Relaxed structures from a DFT study of C on F's site in YOF (R-3m)

They can include metastable forms and reference structures, such as a clean host or a free molecule. Learned potentials proposed many of the starting structures, and made any amorphous part.

A periodic cell (CF43O44Y44, charge +1, atomic moments summing to 1.4 μB), relaxed in r2SCAN:
132
Lattice="-1.8981 -1.0959 12.5995 -11.3886 2.1917 -6.2998 3.7962 -10.9587 -6.2998" pbc="T T T"
O -7.607 -8.751 -10.284
O -5.7 -7.666 -8.583
O -7.584 -4.355 -8.604
Y -5.676 -5.456 -8.063
Y -7.635 -8.736 -8.001
Y -3.798 -8.739 -8.015
F -1.879 -9.845 -6.984
F -3.791 -6.561 -6.985
F -7.509 -6.464 -7.005
F -9.478 -3.293 -6.963
F -3.789 -8.768 -5.619
F 0.012 -8.77 -5.613
F -9.443 -5.461 -5.551
F -1.858 -5.517 -5.632
F -5.612 -5.383 -5.613
F -7.586 -2.14 -5.617
F -9.506 1.116 -5.609
C -8.311 -8.349 -5.297
Y -1.902 -9.864 -4.558
Y -3.743 -6.583 -4.563
Y 0.027 -6.597 -4.555
Y -7.378 -6.328 -4.579
Y -9.499 -3.242 -4.563
Y 1.888 -9.867 -4.546
Y -5.727 -9.844 -4.537
Y -5.654 -3.198 -4.548
Y -7.613 0.028 -4.548
O -9.217 -7.826 -4.413
O -1.876 -7.679 -4
O 1.919 -7.681 -3.996
O -5.65 -7.628 -4.031
O -3.794 -4.393 -3.989
O -7.552 -4.237 -3.984
O -9.501 -1.071 -3.997
O -5.711 -1.044 -3.977
O -1.897 -9.867 -2.28
O 1.883 -9.858 -2.263
O -5.727 -9.838 -2.293
O -3.784 -6.58 -2.283
O 0.019 -6.598 -2.273
O -7.625 -6.549 -2.347
O -9.5 -3.275 -2.287
O -5.671 -3.252 -2.268
O -1.894 -3.314 -2.259
O -11.398 0.017 -2.281
O -3.793 0.016 -2.282
O -7.642 0.037 -2.243
Y -9.44 -7.696 -1.651
Y -5.689 -7.658 -1.739
Y -1.891 -7.677 -1.733
Y 1.925 -7.663 -1.72
Y -3.794 -4.387 -1.717
Y 0.006 -4.398 -1.718
Y -7.591 -4.334 -1.713
Y -9.522 -1.083 -1.716
Y -5.711 -1.06 -1.708
Y -1.927 -1.113 -1.702
F -7.595 -8.762 -0.691
F -3.807 -8.76 -0.69
F 0.021 -8.789 -0.664
F -9.485 -5.488 -0.685
F -5.715 -5.48 -0.706
F -1.89 -5.498 -0.67
F -7.595 -2.179 -0.685
F -3.8 -2.174 -0.672
F -0.002 -2.166 -0.69
F -9.645 1.199 -0.566
F -9.482 -7.673 0.669
F -5.703 -7.668 0.674
F -1.884 -7.688 0.681
F -7.597 -4.372 0.678
F -3.804 -4.384 0.681
F 0.004 -4.367 0.69
F -9.49 -1.085 0.674
F -5.706 -1.077 0.697
F -1.903 -1.087 0.695
F 0.011 -11.008 0.753
Y -3.811 -8.768 1.734
Y -0.026 -8.746 1.655
Y -9.482 -5.469 1.741
Y -5.694 -5.471 1.725
Y -1.9 -5.473 1.726
Y -11.373 -2.245 1.736
Y -7.599 -2.171 1.739
Y -3.81 -2.192 1.738
Y -0.011 -2.173 1.748
Y -7.597 -8.768 1.758
O -5.702 -9.848 2.304
O -1.89 -9.838 2.28
O -7.591 -6.572 2.279
O -3.793 -6.579 2.275
O -0.006 -6.586 2.269
O -9.481 -3.28 2.291
O -5.712 -3.282 2.28
O -1.905 -3.289 2.287
O -11.402 -0.061 2.274
O -7.62 0.028 2.3
O -3.8 -0.002 2.308
O 0.155 -8.847 3.879
O -3.784 -8.768 4.011
O -5.679 -5.474 3.99
O -1.886 -5.507 3.997
O -11.389 -2.201 4.02
O -7.594 -2.168 4.01
O -3.817 -2.21 3.995
Y -1.867 -9.867 4.544
Y 0.027 -6.593 4.535
Y -1.907 -3.314 4.539
Y -3.787 -6.577 4.55
Y -9.483 -3.275 4.576
Y -5.701 -3.287 4.559
Y -11.397 -0.012 4.562
Y -7.602 0.015 4.572
Y -3.802 -0.022 4.577
F 0.015 -10.947 5.626
F -1.816 -7.715 5.563
F -7.594 -4.358 5.606
F -3.811 -4.404 5.612
F -0.008 -4.402 5.611
F -1.959 -1.222 5.592
F -9.506 -1.061 5.613
F -5.695 -1.087 5.629
F 0.011 -6.594 6.978
F -1.93 -3.407 6.99
F -5.709 -3.282 6.984
F -7.601 0.011 6.992
Y -1.999 -1.4 8.026
Y -5.715 -1.081 8.04
Y -3.818 -4.464 8.053
O -1.892 -5.518 8.614
O -3.892 -2.297 8.625
O -1.932 -1.073 10.257

A periodic cell (CF21O22Y22, charge +2, atomic moments summing to 0.7 μB), relaxed in r2SCAN:
66
Lattice="7.5924 -6.5752 0 -7.5924 -2.1917 6.2998 -1.8981 -7.6711 -6.2998" pbc="T T T"
F 0.034 -8.757 -5.622
Y 3.813 -13.144 -4.552
Y -1.877 -9.82 -4.581
Y 1.92 -9.841 -4.573
O 3.793 -10.959 -4.013
O 0.032 -10.937 -4.041
O -1.883 -7.662 -4.007
O 1.908 -7.667 -3.974
O -0.174 -13.239 -2.459
O -1.88 -9.864 -2.306
O 1.893 -9.87 -2.299
O 5.676 -9.835 -2.272
O -3.795 -6.576 -2.296
O -5.687 -9.814 -2.248
O -0.005 -6.594 -2.247
Y -0.014 -10.981 -1.787
Y 3.774 -10.951 -1.754
Y -1.906 -7.668 -1.773
Y -3.77 -10.915 -1.705
Y -5.716 -7.654 -1.737
Y 1.896 -7.682 -1.718
Y 5.698 -7.656 -1.731
Y -0.008 -4.39 -1.719
F -5.644 -12.066 -0.724
F -1.89 -12.055 -0.659
F 1.833 -12.108 -0.743
F 0.035 -8.852 -0.658
F -7.608 -8.736 -0.652
F 1.904 -5.502 -0.667
F -1.926 -5.424 -0.679
F 0.019 -2.201 -0.675
F -3.695 -8.704 -0.617
F 3.742 -8.699 -0.641
F -3.889 -4.317 0.629
F -1.898 -14.249 0.702
F 0.038 -11.095 0.69
F -3.802 -10.945 0.684
F -5.693 -7.7 0.692
F 5.702 -7.62 0.652
F 3.818 -4.369 0.656
F -0.028 -4.456 0.825
F 1.785 -7.636 0.87
C -1.443 -7.409 0.957
Y 2.024 -5.379 1.639
Y 0.14 -9.125 1.728
Y 3.771 -8.669 1.745
O -0.593 -6.912 1.719
Y -5.699 -5.581 1.749
Y -2.125 -5.162 1.694
Y -1.919 -12.085 1.761
Y -7.574 -8.777 1.763
Y -3.824 -8.806 1.75
O -3.769 -6.576 2.248
O 2.01 -9.98 2.342
O -1.884 -9.879 2.267
O -7.606 -6.604 2.335
O 3.81 -6.517 2.286
O -1.944 -3.116 2.303
O 0.05 -8.713 3.942
O -1.801 -5.449 3.902
O -3.78 -8.756 4.003
O -5.678 -5.529 4.025
Y -3.76 -6.571 4.535
Y -5.646 -3.306 4.603
Y -0.018 -6.587 4.731
F -1.893 -7.637 5.603

A periodic cell (CF21O22Y22, charge +5), relaxed in HSE06:
66
Lattice="7.5924 -6.5752 0 -7.5924 -2.1917 6.2998 -1.8981 -7.6711 -6.2998" pbc="T T T"
F -0.032 -8.757 -5.683
Y -1.824 -9.782 -4.578
Y 3.801 -13.159 -4.493
Y 1.89 -9.919 -4.531
O 1.922 -14.181 -3.99
O 3.772 -11.008 -3.981
O 0.044 -10.936 -4.029
O 1.724 -7.795 -3.973
O -1.912 -7.653 -3.978
O -0.22 -13.255 -2.527
O 5.668 -9.674 -2.455
O -1.873 -9.848 -2.321
O -0.004 -6.575 -2.283
O 1.872 -9.889 -2.229
O -5.662 -9.803 -2.232
O -3.824 -6.556 -2.233
Y -0.063 -10.986 -1.815
Y 3.781 -10.925 -1.751
Y -1.908 -7.657 -1.788
Y -5.753 -7.633 -1.757
Y 0.048 -4.403 -1.815
Y -3.759 -10.908 -1.74
Y 1.849 -7.694 -1.72
Y 5.711 -7.658 -1.606
F -5.637 -12.066 -0.67
F -1.879 -12.088 -0.679
F 1.621 -12.127 -0.683
F -7.584 -8.676 -0.655
F -1.84 -5.409 -0.685
F 1.929 -5.45 -0.714
F 0.056 -2.307 -0.736
F 3.793 -8.788 -0.573
F -3.654 -8.731 -0.555
F -0.098 -8.724 -0.559
F 5.754 -7.598 0.633
F 3.849 -4.389 0.641
F -1.962 -14.301 0.661
F -3.875 -4.637 0.692
F -3.696 -10.976 0.812
F -5.618 -7.618 0.83
F 1.848 -7.548 0.809
F 0.057 -4.47 0.833
F -0.14 -10.933 0.926
Y -5.852 -5.477 1.648
Y 2.057 -5.355 1.624
Y -1.914 -5.026 1.607
Y -1.948 -12.276 1.674
Y -4.158 -9.008 1.661
Y 0.381 -8.94 1.671
Y -7.659 -8.813 1.742
Y 3.845 -8.624 1.782
O -1.888 -8.941 1.922
C -1.905 -7.659 1.943
O -3.023 -7.024 1.924
O -0.795 -7.002 1.921
O 2.099 -9.938 2.29
O -7.646 -6.633 2.272
O -1.889 -3.062 2.283
O -5.516 -5.618 3.816
O -3.809 -8.819 3.904
O 0.057 -8.802 3.912
O -1.894 -5.426 3.866
Y -3.73 -6.595 4.645
Y -5.597 -3.325 4.573
Y -0.029 -6.605 4.652
F -1.898 -7.662 5.539

A periodic cell (CF21O22Y22, charge +4, net moment 1 μB), relaxed in HSE06:
66
Lattice="7.5924 -6.5752 0 -7.5924 -2.1917 6.2998 -1.8981 -7.6711 -6.2998" pbc="T T T"
F -0.044 -8.741 -5.705
Y 1.889 -9.9 -4.57
Y -1.852 -9.795 -4.62
Y 3.8 -13.157 -4.542
O 0.035 -10.927 -4.07
O 3.768 -11.002 -4.012
O 1.757 -7.772 -4.016
O -1.918 -7.654 -4.015
O -0.201 -13.24 -2.552
O 5.668 -9.69 -2.469
O -1.88 -9.844 -2.36
O 1.861 -9.891 -2.266
O -5.659 -9.796 -2.262
O 3.718 -6.672 -2.326
O -3.829 -6.551 -2.266
O -0.012 -6.582 -2.315
Y -0.071 -10.989 -1.854
Y -3.761 -10.894 -1.755
Y 3.781 -10.921 -1.775
Y -1.914 -7.654 -1.819
Y -5.761 -7.626 -1.79
Y 0.046 -4.405 -1.833
Y 1.837 -7.703 -1.738
Y 5.716 -7.62 -1.694
F -1.846 -12.074 -0.697
F 1.617 -12.112 -0.709
F -5.641 -12.044 -0.666
F -7.549 -8.629 -0.657
F -1.842 -5.429 -0.704
F 1.9 -5.425 -0.739
F 0.064 -2.352 -0.737
F 3.767 -8.844 -0.579
F -3.629 -8.713 -0.566
F -0.129 -8.725 -0.575
F -1.952 -14.288 0.637
F 5.747 -7.62 0.589
F 3.838 -4.384 0.612
F -3.873 -4.693 0.682
F -3.666 -10.953 0.795
F -5.572 -7.588 0.818
F 1.816 -7.538 0.777
F 0.045 -4.516 0.834
F -0.153 -10.92 0.918
Y -1.942 -12.27 1.65
Y -5.851 -5.456 1.63
Y 2.056 -5.355 1.589
Y -1.915 -5.121 1.623
Y -4.083 -8.961 1.669
Y 0.31 -8.903 1.671
Y -7.645 -8.812 1.707
Y 3.843 -8.646 1.745
O 2.073 -9.914 2.247
O -1.884 -8.993 2.18
O -3.051 -7.013 2.164
O -0.756 -6.993 2.154
O -1.902 -3.106 2.244
O -7.639 -6.633 2.252
O 3.822 -6.52 2.27
C -1.898 -7.665 2.521
O -5.518 -5.599 3.797
O -1.889 -5.351 3.927
O 0.132 -8.839 3.975
Y -5.585 -3.341 4.549
Y -3.7 -6.619 4.566
Y -0.054 -6.616 4.573
F -1.894 -7.659 5.579

A periodic cell (CF21O22Y22, charge +3), relaxed in HSE06:
66
Lattice="7.5924 -6.5752 0 -7.5924 -2.1917 6.2998 -1.8981 -7.6711 -6.2998" pbc="T T T"
F 0.01 -8.795 -5.615
Y 3.802 -13.163 -4.484
Y -1.854 -9.855 -4.525
Y 1.936 -9.858 -4.543
Y -0.053 -6.636 -4.506
O 1.931 -14.197 -3.978
O 3.807 -11.003 -3.998
O 0.061 -10.937 -3.997
O -1.918 -7.686 -3.953
O 1.822 -7.688 -3.977
O -0.204 -13.271 -2.494
O 5.68 -9.641 -2.452
O -1.87 -9.863 -2.267
O 1.915 -9.873 -2.286
O -5.665 -9.826 -2.238
O -0.014 -6.607 -2.228
O -3.819 -6.546 -2.226
Y -0.016 -10.978 -1.785
Y 3.793 -10.913 -1.756
Y -3.754 -10.939 -1.727
Y -5.747 -7.66 -1.741
Y -1.925 -7.659 -1.704
Y 1.899 -7.691 -1.745
Y 0.006 -4.391 -1.736
Y 5.703 -7.646 -1.551
F -5.572 -12.054 -0.682
F -1.869 -12.095 -0.66
F 1.693 -12.095 -0.682
F -7.647 -8.781 -0.684
F -3.794 -8.756 -0.651
F 1.975 -5.537 -0.715
F -1.889 -5.308 -0.729
F 0.081 -8.837 -0.607
F 3.787 -8.704 -0.613
F -0.024 -2.259 -0.622
F -3.871 -4.382 0.604
F -1.921 -14.296 0.681
F -5.783 -7.683 0.685
F 5.724 -7.631 0.707
F 3.824 -4.366 0.671
F -0.083 -10.99 0.93
F -3.668 -10.902 0.875
F 1.897 -7.61 0.871
F 0.03 -4.5 0.854
C -1.684 -7.681 1.094
O -1.812 -8.921 1.492
Y 2.049 -5.365 1.63
Y -1.913 -12.245 1.683
Y 0.415 -9.004 1.721
Y -4.056 -8.716 1.671
O -0.681 -7.043 1.668
Y -2.095 -5.263 1.653
Y 3.866 -8.692 1.802
Y -5.729 -5.557 1.78
O -7.627 -6.663 2.342
O -3.856 -6.556 2.281
O -1.898 -3.198 2.311
O 2.134 -9.992 2.377
O -3.695 -8.842 3.89
O 0.011 -8.829 3.909
O -1.806 -5.5 3.891
O -5.689 -5.524 4.058
Y -3.748 -6.599 4.509
Y -5.612 -3.336 4.634
Y -0.037 -6.631 4.664
F -1.904 -7.663 5.612

A periodic cell (CF21O22Y22, charge +2, net moment 1 μB), relaxed in HSE06:
66
Lattice="7.5924 -6.5752 0 -7.5924 -2.1917 6.2998 -1.8981 -7.6711 -6.2998" pbc="T T T"
F -0.031 -8.768 -5.633
Y -1.842 -9.773 -4.564
Y 3.81 -13.156 -4.528
Y 1.84 -9.946 -4.503
O -0.014 -10.983 -3.979
O 3.767 -10.984 -3.957
O 1.791 -7.8 -3.962
O -1.88 -7.628 -3.992
O -0.01 -13.169 -2.286
O -5.711 -9.879 -2.311
O 5.69 -9.853 -2.311
O -1.88 -9.827 -2.293
O -3.781 -6.592 -2.257
O 0.012 -6.545 -2.309
O 1.86 -9.883 -2.213
Y -3.806 -10.927 -1.752
Y -1.877 -7.652 -1.78
Y 5.702 -7.67 -1.757
Y 0.034 -4.373 -1.798
Y -0.038 -10.976 -1.734
Y 3.799 -10.961 -1.725
Y -5.693 -7.682 -1.737
Y 1.852 -7.678 -1.694
F 0.077 -2.219 -0.815
F -5.743 -12.088 -0.665
F -1.955 -12.063 -0.725
F 1.903 -12.102 -0.66
F -3.847 -8.836 -0.657
F 3.81 -8.775 -0.671
F -7.541 -8.747 -0.659
F 1.898 -5.457 -0.662
F -1.85 -5.412 -0.68
F -0.105 -8.656 -0.587
F 5.75 -7.634 0.634
F -1.917 -14.244 0.677
F -3.853 -11.086 0.691
F -0.024 -10.945 0.661
F 1.917 -7.665 0.702
F 3.803 -4.412 0.707
F 0.08 -4.273 0.667
F -3.776 -4.465 0.844
F -5.597 -7.658 0.888
C -2.365 -7.407 0.965
Y -5.838 -5.393 1.639
Y -1.933 -12.099 1.743
Y -3.944 -9.127 1.738
Y -7.6 -8.755 1.729
Y 3.792 -8.733 1.737
O -3.21 -6.915 1.723
Y -1.662 -5.169 1.697
Y 0.018 -8.758 1.764
Y 1.927 -5.495 1.765
O -1.912 -9.874 2.261
O 1.855 -9.848 2.278
O 3.817 -6.577 2.315
O -7.623 -6.543 2.264
O -0.003 -6.544 2.261
O -1.847 -3.128 2.299
O -5.517 -5.587 3.817
O -3.849 -8.718 3.938
O -1.995 -5.462 3.9
O 0.004 -8.743 4.003
Y -0.018 -6.57 4.548
Y -5.67 -3.299 4.539
Y -3.774 -6.59 4.733
F -1.906 -7.643 5.591

A periodic cell (CF21O22Y22, charge +1, net moment 2 μB), relaxed in HSE06:
66
Lattice="7.5924 -6.5752 0 -7.5924 -2.1917 6.2998 -1.8981 -7.6711 -6.2998" pbc="T T T"
F -0.034 -8.773 -5.617
Y 3.817 -13.163 -4.516
Y 1.861 -9.922 -4.509
Y -1.855 -9.786 -4.528
O 0.003 -10.968 -3.965
O 3.775 -10.987 -3.959
O 1.816 -7.773 -3.964
O -1.893 -7.637 -3.966
O 0.015 -13.153 -2.265
O 5.7 -9.856 -2.316
O -1.885 -9.833 -2.267
O 0.008 -6.559 -2.286
O 1.875 -9.871 -2.219
O -3.792 -6.586 -2.249
Y -3.816 -10.945 -1.755
Y 5.701 -7.684 -1.754
Y 0.043 -4.376 -1.793
Y -0.024 -10.964 -1.719
Y 3.811 -10.959 -1.719
Y -5.693 -7.694 -1.723
Y 1.866 -7.672 -1.7
Y -1.91 -7.64 -1.685
F 0.08 -2.224 -0.814
F -5.736 -12.076 -0.674
F -1.948 -12.071 -0.717
F 1.921 -12.085 -0.667
F -3.908 -8.898 -0.702
F -7.583 -8.78 -0.689
F 3.816 -8.752 -0.687
F 1.908 -5.445 -0.671
F -1.812 -5.336 -0.713
F -0.089 -8.684 -0.588
F 5.757 -7.652 0.645
F -1.901 -14.253 0.691
F -3.838 -11.074 0.701
F -0.017 -10.978 0.658
F 1.915 -7.651 0.692
F 3.811 -4.398 0.69
F 0.086 -4.283 0.693
F -5.682 -7.702 0.79
F -3.776 -4.379 0.78
C -2.419 -7.369 0.9
Y -5.77 -5.426 1.632
Y -1.911 -12.103 1.747
Y -3.889 -9.06 1.732
Y -7.604 -8.775 1.749
Y 3.774 -8.748 1.732
O -3.354 -6.83 1.734
Y -1.68 -5.25 1.706
Y -0.069 -8.718 1.757
Y 1.943 -5.478 1.771
O -1.913 -9.924 2.28
O 1.828 -9.855 2.26
O -7.593 -6.558 2.276
O 3.823 -6.578 2.314
O 0.055 -6.519 2.297
O -1.859 -3.163 2.307
O -5.503 -5.577 3.822
O -1.961 -5.476 3.929
O -3.832 -8.729 3.957
O -0.023 -8.743 3.994
O -3.838 -2.221 3.966
Y -5.689 -3.304 4.508
Y 0.005 -6.569 4.557
Y -3.746 -6.599 4.684
F -1.895 -7.651 5.61

A periodic cell (CF21O22Y22, net moment 1 μB), relaxed in HSE06:
66
Lattice="7.5924 -6.5752 0 -7.5924 -2.1917 6.2998 -1.8981 -7.6711 -6.2998" pbc="T T T"
F -0.051 -8.777 -5.622
Y 3.825 -13.171 -4.504
Y 1.87 -9.895 -4.521
Y -1.877 -9.792 -4.505
O 0.006 -10.952 -3.964
O 3.776 -10.992 -3.964
O 1.809 -7.749 -3.978
O -1.898 -7.645 -3.945
O 0.036 -13.133 -2.255
O 5.697 -9.863 -2.315
O 0.004 -6.562 -2.259
O 1.888 -9.861 -2.24
O -1.894 -9.844 -2.25
O -3.797 -6.586 -2.231
Y -3.828 -10.952 -1.773
Y 5.698 -7.69 -1.753
Y 0.033 -4.379 -1.781
Y -0.014 -10.95 -1.712
Y 3.81 -10.956 -1.72
Y -5.7 -7.695 -1.721
Y 1.878 -7.667 -1.72
Y -1.924 -7.644 -1.588
F 0.071 -2.226 -0.815
F -5.742 -12.064 -0.687
F -1.94 -12.079 -0.713
F 1.917 -12.057 -0.68
F -3.972 -8.911 -0.747
F -7.595 -8.782 -0.69
F 3.815 -8.753 -0.685
F 1.918 -5.433 -0.686
F -1.842 -5.293 -0.742
F -0.049 -8.727 -0.612
F 5.76 -7.65 0.646
F -1.896 -14.259 0.705
F -3.824 -11.074 0.69
F -0.029 -11.002 0.656
F 1.91 -7.629 0.677
F 3.812 -4.385 0.679
F 0.092 -4.296 0.685
F -5.706 -7.675 0.752
F -3.803 -4.373 0.758
C -2.306 -7.435 0.927
Y -5.764 -5.427 1.624
Y -3.811 -8.999 1.691
Y 3.758 -8.758 1.726
Y -0.14 -8.672 1.73
Y -1.689 -5.35 1.681
Y -1.906 -12.1 1.753
Y -7.61 -8.789 1.769
O -3.331 -6.837 1.79
Y 1.95 -5.466 1.773
O 1.811 -9.856 2.247
O -1.902 -9.96 2.317
O -7.587 -6.57 2.291
O 3.826 -6.576 2.31
O 0.104 -6.502 2.346
O -1.882 -3.167 2.302
O -5.508 -5.569 3.819
O -3.869 -2.226 3.949
O -3.82 -8.736 3.972
O -0.04 -8.733 3.993
O -1.943 -5.481 3.954
Y -5.714 -3.298 4.486
Y -3.729 -6.607 4.648
Y 0.018 -6.56 4.568
F -1.89 -7.65 5.627

A periodic cell (CF21O22Y22, charge -1, net moment 2 μB), relaxed in HSE06:
66
Lattice="7.5924 -6.5752 0 -7.5924 -2.1917 6.2998 -1.8981 -7.6711 -6.2998" pbc="T T T"
F 0.021 -8.781 -5.62
Y 3.81 -13.164 -4.55
Y 1.917 -9.857 -4.55
Y -1.902 -9.871 -4.548
O -1.891 -7.681 -4.06
O 3.813 -10.978 -4.002
O 0.01 -10.949 -3.994
O 1.887 -7.679 -3.985
O 0.029 -13.137 -2.263
O -5.73 -9.874 -2.304
O -1.888 -9.872 -2.289
O 1.936 -9.883 -2.316
O 5.693 -9.862 -2.283
O -3.788 -6.585 -2.29
O 0.003 -6.577 -2.288
Y -3.802 -10.952 -1.743
Y 3.811 -10.973 -1.734
Y 0.018 -10.948 -1.734
Y -5.683 -7.679 -1.732
Y -1.888 -7.687 -1.707
Y 1.904 -7.68 -1.743
Y 5.69 -7.671 -1.725
Y -0.015 -4.391 -1.721
F -5.687 -12.051 -0.689
F -1.903 -12.051 -0.687
F 1.913 -12.042 -0.667
F -7.588 -8.766 -0.675
F -3.893 -8.829 -0.742
F 0.12 -8.823 -0.745
F 3.782 -8.77 -0.685
F 1.902 -5.481 -0.676
F -1.896 -5.41 -0.71
F -0.023 -2.179 -0.661
F -1.884 -14.238 0.688
F -3.795 -10.969 0.706
F -0.019 -10.967 0.692
F -5.696 -7.665 0.7
C -1.9 -7.678 0.705
F 1.902 -7.659 0.709
F 5.665 -7.681 0.692
F -3.794 -4.376 0.704
F 0.008 -4.379 0.703
F 3.8 -4.374 0.7
Y -1.897 -12.058 1.752
Y -7.586 -8.775 1.754
Y 3.783 -8.78 1.754
Y -3.756 -8.724 1.768
Y -0.044 -8.725 1.763
Y -5.72 -5.462 1.764
Y -1.904 -5.538 1.781
Y 1.914 -5.47 1.765
O -1.9 -9.922 2.339
O 1.887 -9.869 2.31
O -7.598 -6.583 2.315
O 3.806 -6.576 2.309
O -1.902 -3.264 2.321
O -3.879 -6.524 2.359
O 0.071 -6.524 2.355
O -3.786 -8.753 4.028
O -0.015 -8.751 4.03
O -5.731 -5.465 4.047
O -1.901 -5.495 4.033
Y -3.814 -6.563 4.58
Y 0.011 -6.559 4.581
Y -5.713 -3.283 4.562
F -1.898 -7.669 5.643

A periodic cell (CF21O22Y22, charge -2, net moment 1 μB), relaxed in HSE06:
66
Lattice="7.5924 -6.5752 0 -7.5924 -2.1917 6.2998 -1.8981 -7.6711 -6.2998" pbc="T T T"
F 0.01 -8.789 -5.644
Y 1.922 -9.85 -4.571
Y 3.823 -13.175 -4.546
Y -1.909 -9.866 -4.544
O -1.891 -7.687 -4.061
O 3.819 -10.986 -4.016
O 0.012 -10.943 -4.003
O 1.859 -7.69 -4.004
O 0.057 -13.126 -2.259
O -1.884 -9.885 -2.284
O 1.955 -9.889 -2.346
O 5.69 -9.855 -2.304
O -3.793 -6.586 -2.289
O 0.009 -6.569 -2.288
Y -3.808 -10.978 -1.781
Y 1.915 -7.671 -1.777
Y 5.686 -7.659 -1.762
Y 3.815 -10.975 -1.747
Y 0.03 -10.949 -1.745
Y -5.677 -7.689 -1.739
Y -0.019 -4.385 -1.728
Y -1.888 -7.692 -1.608
F -3.938 -8.89 -0.79
F 0.174 -8.859 -0.785
F -5.688 -12.053 -0.709
F -1.908 -12.068 -0.707
F 1.919 -12.03 -0.673
F -7.591 -8.769 -0.687
F 3.784 -8.771 -0.707
F 1.91 -5.472 -0.689
F -1.891 -5.372 -0.744
F -0.046 -2.173 -0.669
F -1.88 -14.243 0.688
F -3.796 -10.988 0.69
F -0.031 -10.978 0.667
F -5.704 -7.659 0.676
C -1.904 -7.659 0.712
F 5.659 -7.671 0.679
F 1.916 -7.642 0.687
F -3.788 -4.38 0.679
F 0.022 -4.38 0.689
F 3.802 -4.371 0.7
Y -1.898 -12.045 1.739
Y 3.781 -8.791 1.735
Y -3.714 -8.663 1.689
Y -0.089 -8.661 1.69
Y -1.905 -5.631 1.706
Y -7.595 -8.784 1.76
Y -5.729 -5.451 1.756
Y 1.925 -5.466 1.761
O -1.902 -9.93 2.323
O 1.899 -9.874 2.286
O -7.602 -6.584 2.307
O 3.814 -6.579 2.303
O -1.901 -3.254 2.303
O -3.931 -6.497 2.391
O 0.123 -6.498 2.391
O -3.783 -8.746 4.011
O -0.026 -8.743 4.016
O -1.903 -5.514 4.009
O -3.849 -2.213 3.968
O -5.758 -5.446 4.053
Y -5.734 -3.271 4.531
Y -3.819 -6.561 4.566
Y 0.012 -6.559 4.569
F -1.9 -7.662 5.641

A periodic cell (CF21O22Y22, charge -3), relaxed in HSE06:
66
Lattice="7.5924 -6.5752 0 -7.5924 -2.1917 6.2998 -1.8981 -7.6711 -6.2998" pbc="T T T"
F 0.004 -8.793 -5.651
Y 1.921 -9.852 -4.572
Y 3.832 -13.181 -4.531
Y -1.912 -9.853 -4.527
O -1.889 -7.685 -4.063
O 3.82 -10.99 -4.017
O 0.014 -10.941 -4.002
O 1.839 -7.713 -4.006
O 0.06 -13.121 -2.256
O -1.88 -9.898 -2.275
O 1.96 -9.895 -2.347
O 5.691 -9.869 -2.302
O -3.803 -6.58 -2.277
O 0.024 -6.558 -2.276
Y -3.808 -10.983 -1.795
Y 1.927 -7.662 -1.792
Y 5.685 -7.663 -1.758
Y 3.818 -10.975 -1.749
Y 0.025 -10.946 -1.746
Y -5.682 -7.685 -1.735
Y -0.016 -4.384 -1.728
Y -1.884 -7.685 -1.485
F -3.959 -8.892 -0.801
F 0.201 -8.857 -0.795
F -1.889 -5.304 -0.767
F -5.694 -12.051 -0.708
F -1.903 -12.078 -0.706
F 1.913 -12.027 -0.668
F -7.596 -8.768 -0.687
F 3.788 -8.773 -0.707
F 1.919 -5.463 -0.684
F -0.053 -2.171 -0.665
F -1.878 -14.249 0.691
F -3.79 -10.999 0.679
F -0.038 -10.984 0.659
F -5.714 -7.662 0.669
C -1.901 -7.666 0.718
F 5.655 -7.659 0.682
F 1.929 -7.636 0.677
F -3.797 -4.372 0.668
F 0.035 -4.368 0.688
F 3.805 -4.371 0.704
Y -3.637 -8.666 1.636
Y -0.162 -8.664 1.64
Y -1.902 -5.662 1.643
Y -1.896 -12.055 1.747
Y 3.769 -8.791 1.74
Y -7.595 -8.792 1.775
Y -5.721 -5.457 1.758
Y 1.919 -5.47 1.76
O 1.91 -9.891 2.284
O -7.598 -6.586 2.306
O 3.812 -6.577 2.307
O -1.907 -3.209 2.304
O -1.903 -9.987 2.376
O -3.934 -6.491 2.389
O 0.132 -6.492 2.391
O -3.778 -8.743 4.019
O -0.034 -8.742 4.025
O -1.902 -5.508 4.016
O -3.863 -2.209 3.971
O -5.761 -5.444 4.057
Y -3.809 -6.563 4.548
Y -5.748 -3.266 4.514
Y 0.001 -6.563 4.553
F -1.9 -7.655 5.651
